Crystal record: Mo3S2Se4 (Cm)

The starting structure is that of MoSe2 (R3m), with 1/3 of the Se replaced by S in one ordered arrangement.

How was it computed?
Our DFT code relaxed the cell in r2SCAN+D3(BJ), with our DFT code's soft PAW datasets, plane waves to 500 eV, Gaussian smearing of 0.02 eV. That geometry also served for the hybrid HSE06+D3(BJ) (our DFT code). A copy was also relaxed with rVV10 (our DFT code).

Computing times, on virtual CPUs of a shared Intel Xeon server
Method | k-points | One run
r2SCAN+D3(BJ) (our DFT code) | 8×8×8 | 3.3 min on 2 CPUs
r2SCAN+D3(BJ) (VASP) | 8×8×8 | not given
rVV10 (our DFT code) | 8×8×8 | 2.4 min on 2 CPUs
r2SCAN (our DFT code) | 8×8×8 | 1.7 min on 2 CPUs
HSE06+D3(BJ) (our DFT code) | 5×5×5 | 92 s on 4 CPUs
HISS (our DFT code) | 5×5×5 | 98 s on 4 CPUs
One run is the wall time to compute the 9-atom cell from scratch, at fixed geometry with those k-points, plus any analysis of its bands, orbitals and charges, which differs between methods. Semilocal runs correct the energies, forces and stresses of HSE06+D3(BJ) (our DFT code) and HISS (our DFT code) for a coarse k-mesh, and a single run's time leaves them out.

The formation energy's elemental references include the S8 molecule. The HSE06+D3(BJ) k-mesh is coarse, which can put its gap about 0.05 eV off.

What does the calculation predict?
Property | Method and value
Band gap (eV) | r2SCAN+D3(BJ) gives 0.96, HSE06+D3(BJ) gives 1.36, rVV10 gives 0.77
Formation energy (eV/atom) | r2SCAN+D3(BJ) gives −0.853, rVV10 gives −0.716
Volume per atom (Å³) | r2SCAN+D3(BJ) gives 19.56, rVV10 gives 20.32
Harmonic-mean hole mass (m_e) | r2SCAN+D3(BJ) gives 0.84, HSE06+D3(BJ) gives 0.78, rVV10 gives 0.88

In r2SCAN+D3(BJ) the gap is indirect; the valence edge is mainly Mo d.

What is known of its stability?
At 0 K, the machine-learned potential MACE-MPA-0+D3(BJ) finds no imaginary vibration in a supercell of 72 atoms.

Where are the atoms?
The crystal is monoclinic (Cm). Its primitive cell in fractional coordinates:
a, b, c = 3.259, 6.653, 8.618 Å; α, β, γ = 79.46°, 100.9°, 104.18°
S 0.5508 0.242 0.8595
S 0.8875 0.2433 0.5316
Se 0.3285 0.7405 0.9166
Se 0.6624 0.741 0.5838
Se 0.2307 0.2683 0.1932
Se 0.9995 0.7486 0.2505
Mo 0.8906 0.0044 0.7768
Mo 0.2271 0.0073 0.447
Mo 0.5575 0.0076 0.1073